Relaxed structures: HgTe

Biaxial strain was applied to HgTe in the (11-20) plane. Positive strain is tensile. The atoms and the rest of the lattice relaxed, so that the only stress is the imposed one.

HgTe (P3221), relaxed in optB88-vdW (VASP):
{"group": "P3_221", "cell": {"a": 4.627, "c": 10.416}, "sites": [["Hg", "3a", 0, 0.3348, "1/3"], ["Te", "3b", 0, 0.4656, "5/6"]]}

HgTe (P3221), relaxed in AM05 (SIESTA):
{"group": "P3_221", "cell": {"a": 4.363, "c": 10.301}, "sites": [["Hg", "3a", 0, 0.3449, "1/3"], ["Te", "3b", 0, 0.4334, "5/6"]]}

HgTe (P3221), -2% biaxial strain in the (11-20) plane, relaxed in HSE06 (our DFT code):
{"group": "C2", "cell": {"a": 7.984, "b": 4.763, "c": 10.122, "beta": 90.0}, "sites": [["Hg", "2a", 0, 0.6701, 0], ["Hg", "4c", 0.1615, 0.1606, 0.6668], ["Te", "2b", 0, 0.512, 0.5], ["Te", "4c", 0.2399, 0.2484, 0.1671]]}

HgTe (P3221), -2% biaxial strain in the (11-20) plane, relaxed in PBEsol (our DFT code):
{"group": "C2", "cell": {"a": 7.658, "b": 4.595, "c": 9.953, "beta": 90.0}, "sites": [["Hg", "2a", 0, 0.6415, 0], ["Hg", "4c", 0.1774, 0.1783, 0.6684], ["Te", "2b", 0, 0.5434, 0.5], ["Te", "4c", 0.2239, 0.2292, 0.168]]}

HgTe (P3221), -2% biaxial strain in the (11-20) plane, relaxed in r2SCAN (our DFT code):
{"group": "C2", "cell": {"a": 7.935, "b": 4.73, "c": 10.18, "beta": 90.0}, "sites": [["Hg", "2a", 0, 0.6745, 0], ["Hg", "4c", 0.1612, 0.1601, 0.667], ["Te", "2b", 0, 0.5169, 0.5], ["Te", "4c", 0.2374, 0.2442, 0.1672]]}

HgTe (P3221), -2% biaxial strain in the (11-20) plane, relaxed in optB88-vdW (VASP):
{"group": "C2", "cell": {"a": 7.853, "b": 4.707, "c": 10.209, "beta": 90.0}, "sites": [["Hg", "2a", 0, 0.659, 0], ["Hg", "4c", 0.1693, 0.1693, 0.6678], ["Te", "2b", 0, 0.5367, 0.5], ["Te", "4c", 0.2271, 0.2329, 0.1677]]}

HgTe (P3221), -2% biaxial strain in the (11-20) plane, relaxed in AM05 (SIESTA):
{"group": "C2", "cell": {"a": 7.404, "b": 4.429, "c": 10.1, "beta": 90.0}, "sites": [["Hg", "2a", 0, 0.6566, 0], ["Hg", "4c", 0.172, 0.1722, 0.6681], ["Te", "2b", 0, 0.57, 0.5], ["Te", "4c", 0.2098, 0.2145, 0.1677]]}

HgTe (P3221), -1% biaxial strain in the (11-20) plane, relaxed in HSE06 (our DFT code):
{"group": "C2", "cell": {"a": 8.066, "b": 4.74, "c": 10.225, "beta": 90.0}, "sites": [["Hg", "2a", 0, 0.6816, 0], ["Hg", "4c", 0.158, 0.1571, 0.6666], ["Te", "2b", 0, 0.5081, 0.5], ["Te", "4c", 0.2435, 0.248, 0.1669]]}

HgTe (P3221), -1% biaxial strain in the (11-20) plane, relaxed in PBEsol (our DFT code):
{"group": "C2", "cell": {"a": 7.736, "b": 4.551, "c": 10.054, "beta": 90.0}, "sites": [["Hg", "2a", 0, 0.6425, 0], ["Hg", "4c", 0.1778, 0.1783, 0.6675], ["Te", "2b", 0, 0.5426, 0.5], ["Te", "4c", 0.2265, 0.2292, 0.1673]]}

HgTe (P3221), -1% biaxial strain in the (11-20) plane, relaxed in optB88-vdW (VASP):
{"group": "C2", "cell": {"a": 7.933, "b": 4.665, "c": 10.313, "beta": 90.0}, "sites": [["Hg", "2a", 0, 0.6616, 0], ["Hg", "4c", 0.1686, 0.1685, 0.6672], ["Te", "2b", 0, 0.5357, 0.5], ["Te", "4c", 0.2299, 0.2328, 0.1672]]}

HgTe (P3221), -1% biaxial strain in the (11-20) plane, relaxed in AM05 (SIESTA):
{"group": "C2", "cell": {"a": 7.479, "b": 4.397, "c": 10.203, "beta": 90.0}, "sites": [["Hg", "2a", 0, 0.6552, 0], ["Hg", "4c", 0.1725, 0.1724, 0.6673], ["Te", "2b", 0, 0.568, 0.5], ["Te", "4c", 0.2133, 0.216, 0.1671]]}

HgTe (P3221), +1% biaxial strain in the (11-20) plane, relaxed in HSE06 (our DFT code):
{"group": "C2", "cell": {"a": 8.229, "b": 4.717, "c": 10.432, "beta": 90.0}, "sites": [["Hg", "2a", 0, 0.7046, 0], ["Hg", "4c", 0.148, 0.1486, 0.6667], ["Te", "2b", 0, 0.4992, 0.5], ["Te", "4c", 0.2485, 0.7495, 0.8334]]}

HgTe (P3221), +1% biaxial strain in the (11-20) plane, relaxed in PBEsol (our DFT code):
{"group": "C2", "cell": {"a": 7.892, "b": 4.474, "c": 10.258, "beta": 90.0}, "sites": [["Hg", "2a", 0, 0.6469, 0], ["Hg", "4c", 0.1776, 0.1771, 0.6659], ["Te", "2b", 0, 0.5403, 0.5], ["Te", "4c", 0.232, 0.2293, 0.1661]]}

HgTe (P3221), +1% biaxial strain in the (11-20) plane, relaxed in r2SCAN (our DFT code):
{"group": "C2", "cell": {"a": 8.178, "b": 4.656, "c": 10.492, "beta": 90.0}, "sites": [["Hg", "2a", 0, 0.7005, 0], ["Hg", "4c", 0.1496, 0.1511, 0.6668], ["Te", "2b", 0, 0.5076, 0.5], ["Te", "4c", 0.2486, 0.2449, 0.1666]]}

HgTe (P3221), +1% biaxial strain in the (11-20) plane, relaxed in optB88-vdW (VASP):
{"group": "C2", "cell": {"a": 8.094, "b": 4.592, "c": 10.521, "beta": 90.0}, "sites": [["Hg", "2a", 0, 0.6697, 0], ["Hg", "4c", 0.1658, 0.1659, 0.6662], ["Te", "2b", 0, 0.5327, 0.5], ["Te", "4c", 0.2359, 0.2329, 0.1662]]}

HgTe (P3221), +1% biaxial strain in the (11-20) plane, relaxed in AM05 (SIESTA):
{"group": "C2", "cell": {"a": 7.63, "b": 4.335, "c": 10.41, "beta": 90.0}, "sites": [["Hg", "2a", 0, 0.6555, 0], ["Hg", "4c", 0.1727, 0.1723, 0.666], ["Te", "2b", 0, 0.5641, 0.5], ["Te", "4c", 0.22, 0.2179, 0.1661]]}

HgTe (P3221), +2% biaxial strain in the (11-20) plane, relaxed in HSE06 (our DFT code):
{"group": "C2", "cell": {"a": 8.31, "b": 4.718, "c": 10.535, "beta": 90.0}, "sites": [["Hg", "2a", 0, 0.7157, 0], ["Hg", "4c", 0.1418, 0.144, 0.667], ["Te", "2b", 0, 0.4943, 0.5], ["Te", "4c", 0.2439, 0.751, 0.8333]]}

HgTe (P3221), +2% biaxial strain in the (11-20) plane, relaxed in PBEsol (our DFT code):
{"group": "C2", "cell": {"a": 7.97, "b": 4.44, "c": 10.359, "beta": 90.0}, "sites": [["Hg", "2a", 0, 0.6506, 0], ["Hg", "4c", 0.1768, 0.176, 0.6652], ["Te", "2b", 0, 0.5387, 0.5], ["Te", "4c", 0.2348, 0.2294, 0.1655]]}

HgTe (P3221), +2% biaxial strain in the (11-20) plane, relaxed in r2SCAN (our DFT code):
{"group": "C2", "cell": {"a": 8.259, "b": 4.641, "c": 10.596, "beta": 90.0}, "sites": [["Hg", "2a", 0, 0.7096, 0], ["Hg", "4c", 0.1445, 0.1476, 0.6671], ["Te", "2b", 0, 0.5039, 0.5], ["Te", "4c", 0.2472, 0.7457, 0.8335]]}

HgTe (P3221), +2% biaxial strain in the (11-20) plane, relaxed in optB88-vdW (VASP):
{"group": "C2", "cell": {"a": 8.174, "b": 4.562, "c": 10.625, "beta": 90.0}, "sites": [["Hg", "2a", 0, 0.6752, 0], ["Hg", "4c", 0.1634, 0.164, 0.6659], ["Te", "2b", 0, 0.5305, 0.5], ["Te", "4c", 0.2392, 0.2332, 0.1658]]}

HgTe (P3221), +2% biaxial strain in the (11-20) plane, relaxed in AM05 (SIESTA) (doubtful: it relaxed to a cell whose proportions differ from the given one's by over 8%):
{"group": "C2", "cell": {"a": 7.706, "b": 4.305, "c": 10.513, "beta": 90.0}, "sites": [["Hg", "2a", 0, 0.6536, 0], ["Hg", "4c", 0.1726, 0.1726, 0.6654], ["Te", "2b", 0, 0.5628, 0.5], ["Te", "4c", 0.2234, 0.2193, 0.1657]]}

HgTe (P3221), +2% biaxial strain in the (11-20) plane, other dimensions held, relaxed in HSE06 (our DFT code):
{"group": "C2", "cell": {"a": 8.31, "b": 4.704, "c": 10.535, "beta": 90.0}, "sites": [["Hg", "2a", 0, 0.7144, 0], ["Hg", "4c", 0.1425, 0.145, 0.6671], ["Te", "2b", 0, 0.4955, 0.5], ["Te", "4c", 0.2441, 0.75, 0.8334]]}

HgTe (P3221), +2% biaxial strain in the (11-20) plane, other dimensions held, relaxed in PBEsol (our DFT code):
{"group": "C2", "cell": {"a": 7.97, "b": 4.511, "c": 10.359, "beta": 90.0}, "sites": [["Hg", "2a", 0, 0.6528, 0], ["Hg", "4c", 0.1751, 0.1747, 0.666], ["Te", "2b", 0, 0.5323, 0.5], ["Te", "4c", 0.2362, 0.2327, 0.1661]]}

HgTe (P3221), +2% biaxial strain in the (11-20) plane, other dimensions held, relaxed in r2SCAN (our DFT code):
{"group": "C2", "cell": {"a": 8.259, "b": 4.675, "c": 10.596, "beta": 90.0}, "sites": [["Hg", "2a", 0, 0.7127, 0], ["Hg", "4c", 0.143, 0.1456, 0.667], ["Te", "2b", 0, 0.501, 0.5], ["Te", "4c", 0.2468, 0.7475, 0.8334]]}

HgTe (P3221), +2% biaxial strain in the (11-20) plane, other dimensions held, relaxed in optB88-vdW (VASP):
{"group": "C2", "cell": {"a": 8.174, "b": 4.627, "c": 10.625, "beta": 90.0}, "sites": [["Hg", "2a", 0, 0.6792, 0], ["Hg", "4c", 0.161, 0.1615, 0.6663], ["Te", "2b", 0, 0.5247, 0.5], ["Te", "4c", 0.2403, 0.2365, 0.1662]]}

HgTe (P3221), +2% biaxial strain in the (11-20) plane, other dimensions held, relaxed in AM05 (SIESTA):
{"group": "C2", "cell": {"a": 7.706, "b": 4.362, "c": 10.513, "beta": 90.0}, "sites": [["Hg", "2a", 0, 0.6549, 0], ["Hg", "4c", 0.1727, 0.1727, 0.666], ["Te", "2b", 0, 0.5562, 0.5], ["Te", "4c", 0.2246, 0.2217, 0.1661]]}
